Relaxed structures: Zr3N4

In Zr3N4, every Zr atom was replaced by Si, Ge, Sn or Hf. Each began in the structure of Zr3N4, and the atoms and the lattice relaxed within its symmetry.

Zr3N4 (I-43d), relaxed in PBE (SIESTA):
{"group": "I-43d", "cell": {"a": 6.797}, "sites": [["N", "16c", 0.0676, 0.0676, 0.0676], ["Zr", "12a", 0, 0.25, 0.375]]}

Sn3N4 (I-43d), relaxed in PBE (SIESTA):
{"group": "I-43d", "cell": {"a": 7.548}, "sites": [["N", "16c", 0.0008, 0.0008, 0.0008], ["Sn", "12a", 0, 0.25, 0.375]]}

Hf3N4 (I-43d), relaxed in PBEsol (VASP):
{"group": "I-43d", "cell": {"a": 6.631}, "sites": [["Hf", "12a", 0, 0.25, 0.375], ["N", "16c", 0.0699, 0.0699, 0.0699]]}

Ge3N4 (I-43d), held on the lattice of Zr3N4, relaxed in PBEsol (VASP):
{"group": "I-43d", "cell": {"a": 6.705}, "sites": [["Ge", "12a", 0, 0.25, 0.375], ["N", "16c", 0.0207, 0.4793, 0.5207]]}
